Relaxed structures from a DFT study of Y on Zn's site in ZnTe (F-43m)

They can include metastable forms and reference structures, such as a clean host or a free molecule. Learned potentials proposed many of the starting structures, and made any amorphous part.

A periodic cell (Te64YZn63, atomic moments summing to 0.5 μB), relaxed in r2SCAN+rVV10:
128
Lattice="-12.1628 0 12.1628 0 12.1628 12.1628 -12.1628 12.1628 0" pbc="T T T"
Zn -3.108 3.087 0.021
Zn -6.077 6.075 0.014
Zn -6.08 3.036 3.044
Zn -3.04 6.079 3.042
Zn -6.077 9.117 3.044
Zn -0.03 3.089 3.111
Zn -9.048 12.136 3.105
Te -4.559 4.556 4.561
Te -7.601 7.597 4.561
Te -10.644 10.635 4.56
Te -13.696 13.659 4.551
Zn -6.082 0.003 6.08
Zn -9.117 3.031 6.085
Zn -12.147 6.085 6.07
Zn -6.08 6.08 6.08
Zn -0.014 6.082 6.089
Zn -9.122 9.119 6.08
Zn -3.04 9.119 6.082
Zn -6.079 12.143 6.083
Zn -12.168 12.162 6.078
Zn -15.205 15.189 6.072
Zn -9.123 15.198 6.085
Te -7.601 4.558 7.601
Te -10.639 7.599 7.602
Te -4.559 7.596 7.602
Te -13.682 10.639 7.601
Te -7.603 10.634 7.602
Te -16.723 13.68 7.599
Te -10.645 13.675 7.6
Te -13.688 16.709 7.596
Zn -12.129 3.095 9.045
Zn -6.08 3.036 9.113
Zn -15.2 6.078 9.122
Zn -9.12 6.08 9.12
Zn -18.23 9.115 9.116
Zn -12.164 9.122 9.12
Zn -6.085 9.117 9.118
Zn -0.017 9.065 9.082
Zn -3.109 12.137 9.06
Zn -15.204 12.161 9.119
Zn -9.123 12.162 9.12
Zn -12.163 15.2 9.12
Zn -6.087 15.201 9.124
Zn -15.205 18.23 9.116
Zn -9.122 18.24 9.123
Te -10.641 4.554 10.643
Te -13.681 7.598 10.643
Te -7.604 7.597 10.639
Te -16.72 10.638 10.642
Te -10.642 10.638 10.642
Te -4.567 10.629 10.645
Te -19.754 13.667 10.629
Te -13.682 13.678 10.642
Te -7.602 13.676 10.644
Te -16.725 16.714 10.638
Te -10.642 16.717 10.642
Te -13.686 19.748 10.643
Zn -6.089 6.069 12.146
Zn -21.215 15.244 12.135
Y -12.168 0.055 12.163
Zn -12.162 6.085 12.162
Zn -15.203 9.12 12.162
Zn -9.121 9.12 12.163
Zn -18.235 12.16 12.159
Zn -12.162 12.161 12.162
Zn -6.086 12.161 12.165
Zn -15.203 15.201 12.162
Zn -9.121 15.201 12.162
Zn -12.162 18.233 12.161
Zn -15.267 21.206 12.157
Zn -9.063 21.214 12.165
Te -13.682 4.554 13.682
Te -16.719 7.597 13.687
Te -10.643 7.598 13.683
Te -19.755 10.629 13.68
Te -13.682 10.639 13.684
Te -7.603 10.639 13.683
Te -16.721 13.677 13.682
Te -10.642 13.679 13.684
Te -4.564 13.67 13.692
Te -19.738 16.74 13.686
Te -13.681 16.718 13.683
Te -7.599 16.716 13.686
Te -16.768 19.722 13.693
Te -10.638 19.75 13.679
Te -13.819 22.649 13.798
Te -22.626 13.847 13.864
Zn -9.125 6.076 15.201
Zn -12.162 9.122 15.205
Zn -6.096 9.113 15.207
Zn -15.201 12.162 15.204
Zn -9.12 12.161 15.205
Zn -18.238 15.2 15.201
Zn -12.162 15.201 15.204
Zn -15.203 18.239 15.202
Zn -9.119 18.235 15.204
Zn -12.146 21.228 15.24
Zn -15.262 24.28 15.244
Te -13.684 7.598 16.724
Te -16.72 10.634 16.724
Te -10.641 10.639 16.724
Te -13.678 13.676 16.726
Te -7.6 13.682 16.725
Te -16.721 16.718 16.724
Te -10.635 16.714 16.726
Te -13.686 19.74 16.743
Te -19.771 19.752 16.724
Te -19.728 13.685 16.757
Te -22.805 16.744 16.755
Te -16.768 22.783 16.761
Zn -9.121 9.117 18.239
Zn -12.155 12.164 18.245
Zn -15.201 15.199 18.24
Zn -18.243 18.24 18.244
Zn -15.204 21.28 18.246
Te -16.755 13.685 19.734
Te -13.682 16.749 19.729
Te -22.801 19.739 19.743
Te -19.722 22.784 19.727
Te -13.679 10.637 19.764
Te -10.625 13.663 19.77
Te -19.765 16.718 19.765
Te -16.717 19.754 19.764
Zn -21.227 24.282 21.242
Te -13.858 13.853 22.62
Te -22.676 22.654 22.688
Te -16.751 16.745 22.802
Te -19.723 19.728 22.794

A periodic cell (Te27YZn26, charge +1), relaxed in HSE06:
54
Lattice="9.1221 0 -9.1221 0 9.1221 -9.1221 9.1221 9.1221 0" pbc="T T T"
Te 10.691 10.712 -16.71
Te 13.655 13.658 -16.723
Te 16.517 16.541 -16.493
Te 10.653 7.625 -13.674
Te 7.615 10.67 -13.667
Te 13.675 10.664 -13.709
Te 10.661 13.657 -13.727
Te 16.72 13.666 -13.671
Te 13.689 16.732 -13.69
Zn 6.1 6.107 -12.162
Zn 9.126 9.143 -12.153
Zn 12.162 12.17 -12.165
Te 10.879 16.546 -10.856
Te 10.654 4.599 -10.65
Te 4.598 10.669 -10.652
Te 16.631 10.782 -10.747
Te 13.71 13.668 -10.663
Te 7.608 7.614 -10.648
Te 13.688 7.626 -10.641
Te 10.648 10.656 -10.645
Te 7.625 13.711 -10.636
Y 9.058 18.021 -9.19
Zn 6.056 3.106 -9.073
Zn 3.141 6.03 -9.082
Zn 9.131 6.115 -9.127
Zn 6.105 9.146 -9.131
Zn 12.162 9.149 -9.122
Zn 9.137 12.177 -9.124
Te 7.613 4.593 -7.605
Te 4.586 7.624 -7.609
Te 10.65 7.618 -7.61
Te 7.615 10.656 -7.611
Te 13.674 10.668 -7.604
Te 10.651 13.701 -7.609
Zn 3.054 3.083 -6.077
Zn 9.095 3.073 -6.082
Zn 6.093 6.111 -6.081
Zn 12.163 6.108 -6.098
Zn 3.063 9.125 -6.077
Zn 9.139 9.149 -6.098
Zn 6.096 12.172 -6.1
Zn 6.019 0.099 -6.007
Zn 0.056 6.029 -5.995
Te 4.576 4.589 -4.566
Te 7.617 7.626 -4.574
Te 10.654 10.666 -4.58
Zn 3.126 0.094 -3.111
Zn 0.062 3.103 -3.077
Zn 9.108 6.032 -3.133
Zn 6.045 9.128 -3.094
Zn 6.1 3.095 -3.044
Zn 3.063 6.111 -3.047
Zn 3.065 3.08 -0.058
Zn 6.007 6.033 -0.028

A periodic cell (Te27YZn26, charge -1), relaxed in HSE06:
54
Lattice="9.1221 0 -9.1221 0 9.1221 -9.1221 9.1221 9.1221 0" pbc="T T T"
Zn 15.067 15.069 -18.23
Y 9.334 9.346 -18.045
Te 13.491 13.49 -16.96
Te 16.61 16.565 -16.716
Te 10.934 11.03 -16.376
Zn 15.122 12.305 -15.326
Zn 12.268 15.104 -15.345
Zn 9.127 6.073 -15.183
Zn 15.225 18.237 -15.219
Zn 12.194 9.175 -15.088
Zn 9.095 12.243 -15.043
Te 13.733 16.648 -13.781
Te 10.64 7.608 -13.679
Te 7.601 10.623 -13.668
Te 13.757 10.712 -13.659
Te 16.72 13.669 -13.719
Te 10.685 13.772 -13.649
Zn 6.14 6.107 -12.186
Zn 12.172 6.126 -12.152
Zn 3.216 9.096 -12.237
Zn 12.186 12.206 -12.166
Zn 9.183 3.178 -12.126
Zn 9.137 9.131 -12.137
Zn 15.215 9.182 -12.135
Zn 9.148 15.236 -12.136
Te 4.662 10.647 -10.7
Te 16.623 10.841 -10.676
Te 10.813 16.666 -10.727
Te 10.736 4.629 -10.593
Te 7.626 7.597 -10.618
Te 13.713 7.629 -10.639
Te 10.666 10.663 -10.645
Te 7.623 13.707 -10.647
Te 13.71 13.728 -10.638
Zn 3.098 6.08 -9.08
Zn 9.167 6.094 -9.111
Zn 12.172 9.133 -9.118
Zn 6.105 9.155 -9.128
Zn 9.127 12.178 -9.124
Zn 6.037 3.146 -9.044
Te 10.668 7.618 -7.575
Te 4.563 7.664 -7.571
Te 7.612 10.671 -7.587
Te 13.685 10.657 -7.583
Te 10.662 13.686 -7.594
Te 7.623 4.61 -7.543
Zn 6.102 6.163 -6.054
Zn 9.162 9.182 -6.068
Zn 3.053 3.059 -6.043
Te 4.585 4.602 -4.56
Te 7.638 7.661 -4.521
Te 10.683 10.658 -4.508
Zn 6.118 3.07 -3.062
Zn 2.029 1.931 -1.096

A periodic cell (Te27YZn26, charge -2, net moment 1 μB), relaxed in HSE06:
54
Lattice="9.1221 0 -9.1221 0 9.1221 -9.1221 9.1221 9.1221 0" pbc="T T T"
Te 10.673 10.708 -16.695
Te 13.662 13.664 -16.68
Te 16.594 16.774 -16.712
Zn 18.177 15.29 -15.299
Zn 12.162 9.18 -15.207
Zn 12.137 15.194 -15.18
Zn 15.086 12.077 -15.117
Zn 15.133 18.238 -15.129
Te 16.702 13.748 -13.806
Te 10.59 7.622 -13.737
Te 7.58 10.676 -13.687
Te 13.722 10.45 -13.639
Te 10.702 13.629 -13.64
Te 13.662 16.678 -13.614
Zn 12.121 6.126 -12.194
Zn 9.111 9.152 -12.169
Zn 12.302 12.085 -12.207
Zn 3.036 9.104 -12.13
Zn 15.184 15.1 -12.114
Te 16.261 10.974 -11.43
Te 10.629 4.58 -10.662
Te 7.579 7.597 -10.661
Te 13.559 7.625 -10.653
Te 4.558 10.669 -10.645
Te 10.625 10.67 -10.648
Te 7.569 13.763 -10.641
Te 10.665 16.687 -10.638
Te 13.773 13.534 -10.539
Y 17.821 9.6 -9.51
Zn 12.21 15.137 -9.207
Zn 12.164 3.091 -9.112
Zn 9.097 6.093 -9.12
Zn 15.078 6.142 -9.105
Zn 6.07 9.127 -9.113
Zn 12.112 9.136 -9.099
Zn 9.081 12.2 -9.148
Zn 15.474 11.803 -9.047
Te 7.59 4.539 -7.63
Te 4.51 7.595 -7.64
Te 10.62 7.591 -7.592
Te 13.626 10.62 -7.55
Te 7.576 10.668 -7.605
Te 10.61 13.718 -7.629
Zn 9.139 3.105 -6.071
Zn 6.059 6.078 -6.147
Zn 9.102 9.139 -6.093
Zn 12.114 12.178 -6.099
Te 7.608 7.547 -4.68
Te 4.526 4.58 -4.585
Te 10.652 10.632 -4.567
Zn 0.041 3.169 -3.165
Zn 9.156 6.116 -3.111
Zn 6.078 3.102 -3.038
Zn 7.093 8.052 -2.057

A periodic cell (Te27YZn26, net moment 1 μB), relaxed in HSE06:
54
Lattice="9.1221 0 -9.1221 0 9.1221 -9.1221 9.1221 9.1221 0" pbc="T T T"
Te 13.664 13.677 -16.712
Te 10.804 10.811 -16.562
Te 16.585 16.565 -16.615
Te 10.65 7.608 -13.697
Te 7.601 10.636 -13.704
Te 13.69 10.667 -13.687
Te 10.649 13.7 -13.674
Te 16.731 13.694 -13.698
Te 13.687 16.729 -13.687
Zn 6.1 6.104 -12.175
Zn 3.076 9.124 -12.191
Zn 9.133 9.142 -12.175
Zn 12.166 12.18 -12.16
Te 16.586 10.815 -10.822
Te 10.776 16.602 -10.75
Te 10.657 4.576 -10.651
Te 7.616 7.613 -10.654
Te 4.574 10.648 -10.663
Te 13.707 13.689 -10.666
Te 13.682 7.604 -10.646
Te 10.648 10.648 -10.647
Te 7.602 13.682 -10.649
Y 9.111 0.038 -9.111
Zn 6.051 3.086 -9.111
Zn 3.096 6.05 -9.123
Zn 9.136 6.103 -9.132
Zn 6.097 9.145 -9.138
Zn 12.17 9.141 -9.121
Zn 9.132 12.179 -9.127
Te 7.612 4.573 -7.615
Te 4.582 7.607 -7.618
Te 10.648 7.613 -7.606
Te 7.612 10.651 -7.61
Te 13.691 10.65 -7.604
Te 10.658 13.688 -7.616
Zn 3.05 3.054 -6.089
Zn 0.035 6.056 -6.068
Zn 6.098 6.1 -6.093
Zn 12.159 6.102 -6.079
Zn 9.134 9.145 -6.083
Zn 15.177 9.116 -6.068
Zn 6.094 12.177 -6.092
Zn 9.097 3.103 -6.034
Zn 3.106 9.108 -6.049
Te 4.574 4.571 -4.575
Te 7.614 7.611 -4.567
Te 10.663 10.644 -4.566
Zn 6.092 3.049 -3.059
Zn 0.052 3.102 -3.102
Zn 3.052 6.097 -3.057
Zn 9.105 6.068 -3.059
Zn 6.042 9.111 -3.087
Zn 3.088 3.077 -0.036
Zn 6.028 6.027 -0.02

A periodic cell (Te27YZn26, charge -3), relaxed in HSE06:
54
Lattice="9.1221 0 -9.1221 0 9.1221 -9.1221 9.1221 9.1221 0" pbc="T T T"
Te 10.724 10.762 -16.698
Te 13.681 13.692 -16.694
Te 16.662 16.75 -16.727
Zn 18.173 15.261 -15.268
Zn 12.198 9.266 -15.168
Zn 15.085 12.106 -15.099
Te 10.598 7.652 -13.75
Te 7.555 10.683 -13.755
Te 16.695 13.745 -13.762
Te 10.648 13.622 -13.705
Te 13.662 16.666 -13.661
Te 13.753 10.507 -13.565
Zn 12.105 6.144 -12.188
Zn 9.088 9.186 -12.207
Zn 12.308 12.204 -12.196
Zn 12.162 18.209 -12.186
Zn 15.108 15.09 -12.094
Te 16.254 11.069 -11.173
Te 10.611 4.578 -10.686
Te 7.557 7.621 -10.704
Te 4.541 10.67 -10.683
Te 10.613 10.698 -10.687
Te 7.559 13.754 -10.682
Te 10.721 16.587 -10.73
Te 13.555 7.627 -10.638
Te 13.809 13.521 -10.495
Y 17.996 9.52 -9.561
Zn 9.051 6.088 -9.154
Zn 9.073 12.209 -9.169
Zn 12.245 15.109 -9.227
Zn 12.187 3.126 -9.136
Zn 15.131 6.161 -9.118
Zn 6.053 9.132 -9.135
Zn 12.079 9.152 -9.125
Zn 6.971 1.973 -8.275
Te 7.464 4.605 -7.712
Te 4.469 7.64 -7.646
Te 10.582 7.587 -7.632
Te 7.549 10.689 -7.625
Te 10.6 13.721 -7.635
Te 13.535 10.626 -7.538
Zn 9.053 3.16 -6.2
Zn 6.039 6.129 -6.165
Zn 12.102 6.077 -6.084
Zn 9.071 9.134 -6.134
Zn 15.121 9.095 -6.091
Zn 12.076 12.19 -6.075
Te 7.559 7.603 -4.681
Te 4.508 4.604 -4.593
Te 10.607 10.621 -4.575
Zn 9.105 6.114 -3.179
Zn 6.068 3.09 -3.082
Zn 9.101 12.224 -3.134
Zn 7.061 8.175 -2.064

A periodic cell (Te27YZn26, charge +1), relaxed in DD-RSH-CAM:
54
Lattice="9.1221 0 -9.1221 0 9.1221 -9.1221 9.1221 9.1221 0" pbc="T T T"
Te 10.683 10.703 -16.707
Te 13.656 13.656 -16.718
Te 16.529 16.553 -16.509
Te 10.651 7.627 -13.678
Te 7.619 10.668 -13.667
Te 13.674 10.665 -13.709
Te 10.666 13.657 -13.727
Te 16.713 13.667 -13.67
Te 13.688 16.72 -13.69
Zn 6.1 6.107 -12.16
Zn 12.185 6.115 -12.17
Zn 9.129 9.143 -12.151
Zn 12.162 12.168 -12.164
Te 10.867 16.553 -10.848
Te 10.655 4.6 -10.651
Te 16.634 10.774 -10.743
Te 13.71 13.668 -10.67
Te 7.61 7.615 -10.649
Te 13.692 7.63 -10.641
Te 4.597 10.67 -10.647
Te 10.648 10.657 -10.644
Te 7.627 13.715 -10.633
Y 9.066 18.036 -9.188
Zn 6.057 3.105 -9.074
Zn 3.142 6.029 -9.084
Zn 9.132 6.118 -9.128
Zn 6.108 9.144 -9.131
Zn 12.16 9.147 -9.123
Zn 9.136 12.176 -9.125
Te 7.613 4.598 -7.606
Te 4.584 7.625 -7.609
Te 10.651 7.62 -7.609
Te 7.617 10.658 -7.612
Te 13.675 10.665 -7.607
Te 10.647 13.704 -7.612
Zn 3.052 3.082 -6.082
Zn 9.092 3.075 -6.081
Zn 6.093 6.113 -6.077
Zn 12.162 6.106 -6.099
Zn 3.065 9.122 -6.074
Zn 9.137 9.147 -6.1
Zn 6.097 12.169 -6.099
Zn 6.02 0.096 -6.006
Zn 0.054 6.029 -5.994
Te 4.575 4.587 -4.565
Te 7.62 7.629 -4.569
Te 10.651 10.664 -4.582
Zn 3.128 0.094 -3.113
Zn 0.062 3.102 -3.077
Zn 9.11 6.028 -3.135
Zn 6.042 9.129 -3.097
Zn 6.103 3.092 -3.041
Zn 3.062 3.078 -0.055
Zn 6.004 6.029 -0.029

A periodic cell (Te27YZn26, charge -1), relaxed in DD-RSH-CAM:
54
Lattice="9.1221 0 -9.1221 0 9.1221 -9.1221 9.1221 9.1221 0" pbc="T T T"
Y 9.317 9.338 -18.025
Te 13.493 13.484 -16.995
Te 16.609 16.56 -16.746
Te 10.917 11.025 -16.374
Zn 12.269 15.085 -15.36
Zn 15.11 12.307 -15.337
Zn 9.12 6.074 -15.19
Zn 15.23 18.227 -15.23
Zn 12.199 9.175 -15.084
Zn 9.089 12.254 -15.032
Te 13.733 16.635 -13.796
Te 10.633 7.608 -13.687
Te 7.601 10.614 -13.674
Te 13.767 10.711 -13.651
Te 16.714 13.666 -13.725
Te 10.685 13.785 -13.638
Zn 6.139 6.106 -12.188
Zn 12.176 6.133 -12.156
Zn 3.225 9.081 -12.237
Zn 12.186 12.204 -12.17
Zn 9.177 3.18 -12.123
Zn 9.137 9.129 -12.134
Zn 15.233 9.19 -12.125
Zn 9.153 15.252 -12.125
Te 4.662 10.649 -10.7
Te 16.64 10.839 -10.65
Te 7.635 13.707 -10.653
Te 10.806 16.686 -10.707
Te 10.742 4.628 -10.591
Te 7.626 7.594 -10.617
Te 13.718 7.641 -10.644
Te 10.668 10.664 -10.647
Te 13.707 13.731 -10.644
Zn 3.091 6.078 -9.084
Zn 9.17 6.095 -9.104
Zn 12.17 9.132 -9.119
Zn 6.108 9.156 -9.123
Zn 9.128 12.175 -9.124
Zn 6.029 3.146 -9.045
Te 10.668 7.625 -7.566
Te 4.558 7.665 -7.573
Te 7.617 10.672 -7.58
Te 13.683 10.655 -7.58
Te 10.662 13.684 -7.591
Te 7.618 4.61 -7.544
Zn 6.103 6.17 -6.054
Zn 9.167 9.188 -6.053
Zn 3.051 3.055 -6.039
Te 4.586 4.606 -4.563
Te 7.639 7.664 -4.518
Te 10.691 10.66 -4.49
Zn 6.124 3.074 -3.067
Zn 2.02 1.923 -1.093
Zn 5.943 5.94 -0.005

A periodic cell (Te27YZn26, charge -2, net moment 1 μB), relaxed in DD-RSH-CAM:
54
Lattice="9.1221 0 -9.1221 0 9.1221 -9.1221 9.1221 9.1221 0" pbc="T T T"
Te 10.676 10.7 -16.692
Te 13.667 13.658 -16.669
Te 16.605 16.796 -16.738
Zn 18.171 15.299 -15.312
Zn 12.165 9.174 -15.202
Zn 12.137 15.194 -15.178
Zn 15.081 12.059 -15.099
Zn 15.139 18.233 -15.13
Te 16.698 13.749 -13.814
Te 10.584 7.62 -13.739
Te 7.581 10.68 -13.688
Te 13.743 10.405 -13.615
Te 10.713 13.62 -13.634
Te 13.665 16.673 -13.606
Zn 12.118 6.126 -12.198
Zn 9.111 9.153 -12.17
Zn 12.321 12.069 -12.208
Zn 3.035 9.098 -12.12
Zn 15.184 15.089 -12.108
Te 16.248 10.954 -11.441
Te 10.63 4.58 -10.658
Te 7.577 7.599 -10.665
Te 13.558 7.644 -10.668
Te 4.562 10.672 -10.645
Te 10.622 10.679 -10.65
Te 7.567 13.781 -10.642
Te 10.649 16.692 -10.623
Te 13.783 13.521 -10.529
Y 17.839 9.625 -9.522
Zn 9.075 12.208 -9.152
Zn 12.21 15.133 -9.213
Zn 12.166 3.088 -9.11
Zn 9.095 6.095 -9.121
Zn 15.068 6.148 -9.101
Zn 6.071 9.127 -9.111
Zn 12.11 9.144 -9.101
Zn 15.473 11.795 -9.049
Te 7.585 4.54 -7.634
Te 4.503 7.596 -7.645
Te 10.619 7.593 -7.591
Te 7.575 10.677 -7.606
Te 10.608 13.721 -7.63
Te 13.625 10.623 -7.545
Zn 6.051 6.078 -6.152
Zn 9.138 3.104 -6.074
Zn 9.101 9.146 -6.093
Zn 12.11 12.182 -6.097
Te 7.595 7.559 -4.685
Te 4.526 4.58 -4.583
Te 10.656 10.629 -4.559
Zn 0.035 3.169 -3.165
Zn 9.16 6.12 -3.121
Zn 6.083 3.105 -3.036
Zn 7.092 8.047 -2.059

A periodic cell (Te27YZn26, charge -3), relaxed in DD-RSH-CAM:
54
Lattice="9.1221 0 -9.1221 0 9.1221 -9.1221 9.1221 9.1221 0" pbc="T T T"
Te 16.683 16.775 -16.754
Te 10.728 10.759 -16.693
Te 13.689 13.69 -16.682
Zn 18.167 15.268 -15.277
Zn 12.205 9.269 -15.156
Zn 15.079 12.088 -15.081
Te 10.595 7.653 -13.756
Te 7.553 10.686 -13.765
Te 16.689 13.747 -13.765
Te 10.654 13.609 -13.702
Te 13.667 16.658 -13.654
Te 13.779 10.468 -13.53
Zn 12.1 6.145 -12.194
Zn 9.087 9.19 -12.213
Zn 12.33 12.198 -12.189
Zn 12.162 18.201 -12.177
Zn 15.105 15.072 -12.079
Te 16.236 11.055 -11.163
Te 10.611 4.574 -10.685
Te 7.556 7.625 -10.712
Te 4.544 10.672 -10.684
Te 10.61 10.709 -10.694
Te 7.556 13.768 -10.684
Te 10.719 16.573 -10.719
Te 13.554 7.64 -10.648
Te 13.837 13.488 -10.461
Y 18.025 9.541 -9.579
Zn 9.047 6.089 -9.161
Zn 9.069 12.216 -9.173
Zn 12.255 15.093 -9.227
Zn 12.193 3.126 -9.133
Zn 15.128 6.169 -9.114
Zn 6.054 9.129 -9.134
Zn 12.074 9.16 -9.131
Zn 6.966 1.979 -8.278
Te 7.443 4.612 -7.73
Te 4.456 7.647 -7.649
Te 10.582 7.587 -7.634
Te 7.546 10.699 -7.628
Te 10.597 13.724 -7.634
Te 13.531 10.636 -7.541
Zn 9.044 3.164 -6.214
Zn 6.025 6.133 -6.169
Zn 12.1 6.076 -6.082
Zn 9.07 9.142 -6.138
Zn 15.122 9.087 -6.099
Zn 12.07 12.195 -6.069
Te 7.544 7.619 -4.689
Te 4.51 4.605 -4.59
Te 10.606 10.616 -4.565
Zn 9.102 6.119 -3.19
Zn 6.074 3.089 -3.081
Zn 9.091 12.222 -3.131
Zn 7.059 8.174 -2.069

A periodic cell (Te27YZn26, net moment 1 μB), relaxed in DD-RSH-CAM:
54
Lattice="9.1221 0 -9.1221 0 9.1221 -9.1221 9.1221 9.1221 0" pbc="T T T"
Te 13.66 13.675 -16.708
Te 10.8 10.806 -16.564
Te 16.591 16.569 -16.628
Te 10.648 7.609 -13.696
Te 7.601 10.634 -13.703
Te 13.69 10.669 -13.686
Te 10.65 13.702 -13.673
Te 16.729 13.694 -13.697
Te 13.686 16.729 -13.687
Zn 6.101 6.105 -12.177
Zn 3.072 9.124 -12.188
Zn 9.133 9.142 -12.174
Zn 12.165 12.18 -12.159
Te 16.592 10.809 -10.818
Te 10.658 4.579 -10.651
Te 7.616 7.614 -10.654
Te 4.575 10.648 -10.665
Te 13.709 13.689 -10.668
Te 10.767 16.612 -10.737
Te 13.682 7.605 -10.643
Te 10.649 10.649 -10.646
Te 7.603 13.68 -10.649
Y 9.11 0.048 -9.111
Zn 6.053 3.084 -9.107
Zn 3.095 6.048 -9.123
Zn 9.136 6.104 -9.133
Zn 6.098 9.146 -9.139
Zn 12.169 9.14 -9.12
Zn 9.133 12.177 -9.126
Te 7.614 4.575 -7.617
Te 4.583 7.609 -7.622
Te 10.647 7.614 -7.606
Te 13.692 10.65 -7.603
Te 7.612 10.651 -7.609
Te 10.657 13.688 -7.616
Zn 3.051 3.054 -6.089
Zn 0.035 6.056 -6.07
Zn 6.099 6.101 -6.095
Zn 12.158 6.103 -6.077
Zn 9.134 9.144 -6.084
Zn 15.181 9.115 -6.07
Zn 6.094 12.176 -6.092
Zn 9.095 3.102 -6.034
Zn 3.106 9.104 -6.048
Te 4.575 4.573 -4.577
Te 7.615 7.611 -4.568
Te 10.664 10.644 -4.567
Zn 6.093 3.048 -3.061
Zn 0.055 3.1 -3.101
Zn 3.054 6.097 -3.058
Zn 9.105 6.069 -3.055
Zn 6.042 9.107 -3.087
Zn 3.086 3.073 -0.04
Zn 6.026 6.021 -0.022
